Relaxed structures: LiMg6GaO8

In LiMg6GaO8, every Ga atom was replaced by Al, Cr or In. Each began in the structure of LiMg6GaO8, and the atoms and the lattice relaxed within its symmetry.

LiMg6AlO8 (P4/mmm), relaxed in PBE (VASP):
{"group": "P4/mmm", "cell": {"a": 4.188, "c": 8.479}, "sites": [["Al", "1b", 0, 0, 0.5], ["Li", "1a", 0, 0, 0], ["Mg", "1c", 0.5, 0.5, 0], ["Mg", "1d", 0.5, 0.5, 0.5], ["Mg", "4i", 0, 0.5, 0.2396], ["O", "2e", 0, 0.5, 0.5], ["O", "2f", 0, 0.5, 0], ["O", "2g", 0, 0, 0.2826], ["O", "2h", 0.5, 0.5, 0.2529]]}

LiMg6CrO8 (P4/mmm), spin-polarized, relaxed in PBE (VASP):
{"group": "P4/mmm", "cell": {"a": 4.193, "c": 8.574}, "sites": [["Cr", "1b", 0, 0, 0.5], ["Li", "1a", 0, 0, 0], ["Mg", "1c", 0.5, 0.5, 0], ["Mg", "1d", 0.5, 0.5, 0.5], ["Mg", "4i", 0, 0.5, 0.2364], ["O", "2e", 0, 0.5, 0.5], ["O", "2f", 0, 0.5, 0], ["O", "2g", 0, 0, 0.2705], ["O", "2h", 0.5, 0.5, 0.2539]]}

LiMg6InO8 (P4/mmm), held on the lattice of LiMg6GaO8, relaxed in PBE (VASP):
{"group": "P4/mmm", "cell": {"a": 4.233, "c": 8.49}, "sites": [["In", "1b", 0, 0, 0.5], ["Li", "1a", 0, 0, 0], ["Mg", "1c", 0.5, 0.5, 0], ["Mg", "1d", 0.5, 0.5, 0.5], ["Mg", "4i", 0, 0.5, 0.2313], ["O", "2e", 0, 0.5, 0.5], ["O", "2f", 0, 0.5, 0], ["O", "2g", 0, 0, 0.2512], ["O", "2h", 0.5, 0.5, 0.2547]]}
